Orthorhombic HgCdZn2Se4 from first principles

This crystal was built from MgCdZn2Se4 (Pmm2; itself made from ZnSe by substitution) by replacing Mg by Hg.

How was it computed?
The geometry is from r2SCAN (our DFT code, 500 eV cutoff) under symmetry constraints. Single-point runs followed with the hybrid HSE06 (VASP).

Computing times, on virtual CPUs of a shared AMD EPYC server
Method | k-points | One run
r2SCAN (our DFT code) | 7×7×2 | 1.8 min on 1 CPU
TASK (GPAW) | 7×7×2 | not given
TASK (VASP) | 7×7×2 | not given
DD-PBE0 (our DFT code) | 4×4×1 | 58 s on 1 CPU
HSE06 (VASP) | 4×4×1 | not given
One run is the wall time to compute the 8-atom cell from scratch, at fixed geometry with those k-points, plus any analysis of its bands, orbitals and charges, which differs between methods. One run of DD-PBE0 (our DFT code) leaves out the run for its permittivity.

Spin-orbit coupling is left out of the properties listed below, though the crystal holds Hg. For the thermal conductivity, force constants were fitted to randomly displaced supercells, with k-meshes of their own, for the phonons' Boltzmann equation with three-phonon, four-phonon and isotope scattering. The crystal is perfect, ordered and at its 0 K volume, and conduction and scattering by electrons are left out. With r2SCAN or PBEsol, half of about 90 measured crystals came within a fifth and nine in ten within a factor of 2, not counting the softest and most anharmonic, for which no value is given. Heat that tunnels between modes is added, by Wigner's formula. A random alloy can conduct several times less than an ordered one, and tens of times less if its masses differ widely. A learned potential lacks long-range dipole forces, and is typically 10 to 25% from DFT.

Where are the atoms?
The crystal is orthorhombic, Pmm2 (No. 25), with a = 4.151 Å, b = 4.155 Å, c = 11.965 Å. Its sites are Hg 1d (1/2, 1/2, 0.2617); Zn 1d (1/2, 1/2, 0.7388), 1a (0, 0, 0.5123); Se 1c (1/2, 0, 0.8511), 1b (0, 1/2, 0.6254), 1c (1/2, 0, 0.4004), 1b (0, 1/2, 0.1228); Cd 1a (0, 0, 0.9876).

What does the calculation predict?
Method | Band gap (eV) | Formation energy (eV/atom) | Volume per atom (Å³) | Mean lattice thermal conductivity at 300 K (W/(m K))
r2SCAN | 0.74 | −0.660 | 25.80 | 1.46
HSE06 | 1.27 | n/a | n/a | n/a

In r2SCAN the gap is direct; the valence edge is mainly Se p; the conduction edge is mainly Se s, Zn s and Hg s. LDA in the program GPAW disagrees on the band gap, giving 0.10 eV. All-electron PBEsol in the program FLEUR disagrees on the band gap, giving 0.20 eV.

What is known of its stability?
At 0 K, r2SCAN finds no imaginary vibration at the zone centre.